Relaxed structures: KZn2BO3Br2

In KZn2BO3Br2, one Zn atom in 14 was replaced by Cd or Sb. All runs used one cell of 63 atoms, in which the atoms and the lattice relaxed.

KZn2BO3Br2 (R32), relaxed in r2SCAN+D3(BJ)-ATM:
{"group": "R32", "cell": {"a": 4.958, "c": 28.076}, "sites": [["B", "3b", 0, 0, 0.5], ["Br", "6c", 0, 0, 0.2771], ["K", "3a", 0, 0, 0], ["O", "9e", 0, 0.7232, 0.5], ["Zn", "6c", 0, 0, 0.1919]]}

KZn2BO3Br2 (R32), relaxed in HSEsol:
{"group": "R32", "cell": {"a": 4.939, "c": 28.104}, "sites": [["B", "3b", 0, 0, 0.5], ["Br", "6c", 0, 0, 0.2768], ["K", "3a", 0, 0, 0], ["O", "9e", 0, 0.7231, 0.5], ["Zn", "6c", 0, 0, 0.1918]]}

Cd substituting for Zn in KZn2BO3Br2 (R32), 1 in 14, relaxed in r2SCAN:
{"group": "R3", "cell": {"a": 13.178, "c": 28.504}, "sites": [["B", "3a", 0, 0, 0.7865], ["B", "9b", 0.0467, 0.8094, 0.4529], ["B", "9b", 0.141, 0.4243, 0.7863], ["Br", "3a", 0, 0, 0.5619], ["Br", "3a", 0, 0, 0.9948], ["Br", "9b", 0.0463, 0.804, 0.6776], ["Br", "9b", 0.0573, 0.8186, 0.229], ["Br", "9b", 0.142, 0.4239, 0.5619], ["Br", "9b", 0.1424, 0.4266, 0.01], ["Cd", "3a", 0, 0, 0.0837], ["K", "3a", 0, 0, 0.2877], ["K", "9b", 0.0514, 0.8047, 0.9475], ["K", "9b", 0.1432, 0.4319, 0.2882], ["O", "9b", 0.0077, 0.6912, 0.454], ["O", "9b", 0.0278, 0.4598, 0.4527], ["O", "9b", 0.0566, 0.5018, 0.1189], ["O", "9b", 0.0645, 0.4671, 0.7854], ["O", "9b", 0.118, 0.0802, 0.7866], ["O", "9b", 0.1513, 0.119, 0.4527], ["O", "9b", 0.1669, 0.0928, 0.1197], ["Zn", "3a", 0, 0, 0.4774], ["Zn", "9b", 0.0482, 0.8087, 0.7621], ["Zn", "9b", 0.0501, 0.8112, 0.1449], ["Zn", "9b", 0.1421, 0.4283, 0.0945], ["Zn", "9b", 0.1456, 0.4277, 0.4777]]}

Cd substituting for Zn in KZn2BO3Br2 (R32), 1 in 14, relaxed in PBEsol:
{"group": "R3", "cell": {"a": 13.191, "c": 28.027}, "sites": [["B", "3a", 0, 0, 0.7866], ["B", "9b", 0.0467, 0.8094, 0.4529], ["B", "9b", 0.141, 0.4244, 0.7862], ["Br", "3a", 0, 0, 0.563], ["Br", "3a", 0, 0, 0.9936], ["Br", "9b", 0.0462, 0.8047, 0.6764], ["Br", "9b", 0.0567, 0.8179, 0.2301], ["Br", "9b", 0.1421, 0.4273, 0.0089], ["Br", "9b", 0.1427, 0.4248, 0.5633], ["Cd", "3a", 0, 0, 0.0834], ["K", "3a", 0, 0, 0.2874], ["K", "9b", 0.0514, 0.8047, 0.9479], ["K", "9b", 0.1432, 0.432, 0.288], ["O", "9b", 0.0077, 0.691, 0.4539], ["O", "9b", 0.0279, 0.4601, 0.4528], ["O", "9b", 0.0564, 0.5015, 0.1191], ["O", "9b", 0.0643, 0.467, 0.7854], ["O", "9b", 0.1182, 0.0802, 0.7867], ["O", "9b", 0.1512, 0.1188, 0.4526], ["O", "9b", 0.1664, 0.0926, 0.1196], ["Zn", "3a", 0, 0, 0.4775], ["Zn", "9b", 0.0481, 0.8089, 0.7618], ["Zn", "9b", 0.05, 0.8111, 0.145], ["Zn", "9b", 0.1421, 0.4284, 0.0942], ["Zn", "9b", 0.1454, 0.4277, 0.4782]]}

Cd substituting for Zn in KZn2BO3Br2 (R32), 1 in 14, relaxed in r2SCAN+D3(BJ)-ATM:
{"group": "R3", "cell": {"a": 13.155, "c": 28.207}, "sites": [["B", "3a", 0, 0, 0.3563], ["B", "9b", 0.05, 0.2423, 0.0233], ["B", "9b", 0.1427, 0.7133, 0.3566], ["Br", "3a", 0, 0, 0.1492], ["Br", "3a", 0, 0, 0.5801], ["Br", "9b", 0.0495, 0.2404, 0.8003], ["Br", "9b", 0.0518, 0.2435, 0.2469], ["Br", "9b", 0.1365, 0.7129, 0.1326], ["Br", "9b", 0.1528, 0.7249, 0.5797], ["Cd", "3a", 0, 0, 0.0596], ["K", "3a", 0, 0, 0.855], ["K", "9b", 0.0445, 0.2344, 0.5209], ["K", "9b", 0.1381, 0.7182, 0.8625], ["O", "9b", 0.0245, 0.6744, 0.3552], ["O", "9b", 0.0324, 0.8811, 0.6902], ["O", "9b", 0.0378, 0.9197, 0.3563], ["O", "9b", 0.0739, 0.9073, 0.023], ["O", "9b", 0.1265, 0.3611, 0.0235], ["O", "9b", 0.1338, 0.3979, 0.6909], ["O", "9b", 0.1684, 0.3899, 0.3574], ["Zn", "3a", 0, 0, 0.6653], ["Zn", "9b", 0.0473, 0.2384, 0.7154], ["Zn", "9b", 0.0513, 0.2391, 0.3316], ["Zn", "9b", 0.1419, 0.7148, 0.0476], ["Zn", "9b", 0.1447, 0.7169, 0.6644]]}

Cd substituting for Zn in KZn2BO3Br2 (R32), 1 in 14, relaxed in HSEsol:
{"group": "R3", "cell": {"a": 13.105, "c": 28.229}, "sites": [["B", "3a", 0, 0, 0.9277], ["B", "9b", 0.0499, 0.2422, 0.5947], ["B", "9b", 0.1427, 0.7134, 0.928], ["Br", "3a", 0, 0, 0.1519], ["Br", "3a", 0, 0, 0.7197], ["Br", "9b", 0.0484, 0.2395, 0.3714], ["Br", "9b", 0.0512, 0.2419, 0.8184], ["Br", "9b", 0.1382, 0.7131, 0.7039], ["Br", "9b", 0.1513, 0.723, 0.1516], ["Cd", "3a", 0, 0, 0.6307], ["K", "3a", 0, 0, 0.4268], ["K", "9b", 0.0449, 0.2351, 0.0931], ["K", "9b", 0.138, 0.718, 0.433], ["O", "9b", 0.0244, 0.6744, 0.9271], ["O", "9b", 0.0323, 0.881, 0.2616], ["O", "9b", 0.038, 0.9198, 0.9277], ["O", "9b", 0.0739, 0.9075, 0.5948], ["O", "9b", 0.1266, 0.361, 0.5948], ["O", "9b", 0.1337, 0.3976, 0.2622], ["O", "9b", 0.1683, 0.3898, 0.9285], ["Zn", "3a", 0, 0, 0.2368], ["Zn", "9b", 0.0471, 0.2382, 0.2865], ["Zn", "9b", 0.051, 0.2389, 0.903], ["Zn", "9b", 0.1422, 0.7148, 0.619], ["Zn", "9b", 0.1445, 0.7165, 0.2362]]}

Cd substituting for Zn in KZn2BO3Br2 (R32), 1 in 14, relaxed in HSE06:
{"group": "R3", "cell": {"a": 13.204, "c": 28.887}, "sites": [["B", "3a", 0, 0, 0.6437], ["B", "9b", 0.0467, 0.8093, 0.3101], ["B", "9b", 0.1409, 0.4245, 0.6434], ["Br", "3a", 0, 0, 0.4185], ["Br", "3a", 0, 0, 0.8533], ["Br", "9b", 0.0467, 0.8054, 0.5352], ["Br", "9b", 0.0557, 0.8174, 0.0854], ["Br", "9b", 0.1424, 0.4271, 0.8678], ["Br", "9b", 0.1426, 0.4249, 0.4185], ["Cd", "3a", 0, 0, 0.9412], ["K", "3a", 0, 0, 0.1446], ["K", "9b", 0.051, 0.8047, 0.8053], ["K", "9b", 0.1431, 0.4312, 0.1448], ["O", "9b", 0.0078, 0.6916, 0.3108], ["O", "9b", 0.0271, 0.4596, 0.3099], ["O", "9b", 0.0566, 0.5021, 0.9763], ["O", "9b", 0.0646, 0.4668, 0.6427], ["O", "9b", 0.1176, 0.0798, 0.6437], ["O", "9b", 0.1514, 0.1195, 0.3099], ["O", "9b", 0.1667, 0.0922, 0.9767], ["Zn", "3a", 0, 0, 0.3346], ["Zn", "9b", 0.0482, 0.809, 0.6191], ["Zn", "9b", 0.0497, 0.811, 0.0018], ["Zn", "9b", 0.1422, 0.4285, 0.9517], ["Zn", "9b", 0.1454, 0.4279, 0.3349]]}

Sb substituting for Zn in KZn2BO3Br2 (R32), 1 in 14, spin-polarized, relaxed in r2SCAN:
{"group": "R3", "cell": {"a": 13.091, "c": 29.065}, "sites": [["B", "3a", 0, 0, 0.643], ["B", "9b", 0.0464, 0.8088, 0.3098], ["B", "9b", 0.1425, 0.4296, 0.6464], ["Br", "3a", 0, 0, 0.4187], ["Br", "3a", 0, 0, 0.8318], ["Br", "9b", 0.0482, 0.8025, 0.5363], ["Br", "9b", 0.0617, 0.8223, 0.0869], ["Br", "9b", 0.1318, 0.4104, 0.4156], ["Br", "9b", 0.1442, 0.4229, 0.8681], ["K", "3a", 0, 0, 0.1463], ["K", "9b", 0.0514, 0.8046, 0.8], ["K", "9b", 0.1445, 0.4324, 0.1475], ["O", "9b", 0.0065, 0.6896, 0.3124], ["O", "9b", 0.0215, 0.4612, 0.3113], ["O", "9b", 0.0546, 0.5013, 0.9732], ["O", "9b", 0.0623, 0.4674, 0.6442], ["O", "9b", 0.1191, 0.0791, 0.6429], ["O", "9b", 0.1509, 0.1186, 0.3102], ["O", "9b", 0.1536, 0.0819, 0.9834], ["Sb", "3a", 0, 0, 0.9357], ["Zn", "3a", 0, 0, 0.3358], ["Zn", "9b", 0.0468, 0.8073, 0.6189], ["Zn", "9b", 0.0498, 0.8112, 0.0047], ["Zn", "9b", 0.1417, 0.4267, 0.3339], ["Zn", "9b", 0.1434, 0.4289, 0.9506]]}

Sb substituting for Zn in KZn2BO3Br2 (R32), 1 in 14, spin-polarized, relaxed in PBEsol:
{"group": "R3", "cell": {"a": 13.12, "c": 28.533}, "sites": [["B", "3a", 0, 0, 0.6431], ["B", "9b", 0.0464, 0.8088, 0.3097], ["B", "9b", 0.142, 0.4286, 0.6463], ["Br", "3a", 0, 0, 0.4194], ["Br", "3a", 0, 0, 0.8327], ["Br", "9b", 0.0477, 0.803, 0.5351], ["Br", "9b", 0.0611, 0.8206, 0.0881], ["Br", "9b", 0.1342, 0.4138, 0.4173], ["Br", "9b", 0.1434, 0.4241, 0.8667], ["K", "3a", 0, 0, 0.1456], ["K", "9b", 0.0515, 0.8047, 0.8007], ["K", "9b", 0.1445, 0.433, 0.1471], ["O", "9b", 0.0065, 0.6896, 0.3121], ["O", "9b", 0.0228, 0.4609, 0.311], ["O", "9b", 0.0549, 0.5012, 0.9737], ["O", "9b", 0.0623, 0.4674, 0.6439], ["O", "9b", 0.1191, 0.0795, 0.643], ["O", "9b", 0.151, 0.1185, 0.3099], ["O", "9b", 0.1554, 0.0832, 0.9836], ["Sb", "3a", 0, 0, 0.9352], ["Zn", "3a", 0, 0, 0.3355], ["Zn", "9b", 0.0472, 0.8077, 0.6188], ["Zn", "9b", 0.0501, 0.8111, 0.0046], ["Zn", "9b", 0.1425, 0.4269, 0.3343], ["Zn", "9b", 0.143, 0.4288, 0.9504]]}

Sb substituting for Zn in KZn2BO3Br2 (R32), 1 in 14, spin-polarized, relaxed in r2SCAN+D3(BJ)-ATM:
{"group": "R3", "cell": {"a": 13.063, "c": 28.762}, "sites": [["B", "3a", 0, 0, 0.357], ["B", "9b", 0.0462, 0.237, 0.0202], ["B", "9b", 0.1421, 0.713, 0.357], ["Br", "3a", 0, 0, 0.1692], ["Br", "3a", 0, 0, 0.5805], ["Br", "9b", 0.0554, 0.2445, 0.7996], ["Br", "9b", 0.0557, 0.2582, 0.2503], ["Br", "9b", 0.1349, 0.7155, 0.131], ["Br", "9b", 0.1565, 0.7292, 0.5789], ["K", "3a", 0, 0, 0.8534], ["K", "9b", 0.0458, 0.2338, 0.5185], ["K", "9b", 0.1382, 0.7184, 0.8674], ["O", "9b", 0.0229, 0.6731, 0.3541], ["O", "9b", 0.0323, 0.8815, 0.6899], ["O", "9b", 0.0401, 0.9209, 0.357], ["O", "9b", 0.0716, 0.9185, 0.0164], ["O", "9b", 0.1281, 0.3548, 0.0218], ["O", "9b", 0.1339, 0.3954, 0.6892], ["O", "9b", 0.1679, 0.3877, 0.3605], ["Sb", "3a", 0, 0, 0.0648], ["Zn", "3a", 0, 0, 0.6639], ["Zn", "9b", 0.0479, 0.2378, 0.7165], ["Zn", "9b", 0.0484, 0.2402, 0.3326], ["Zn", "9b", 0.1405, 0.7134, 0.0478], ["Zn", "9b", 0.1448, 0.7166, 0.6617]]}
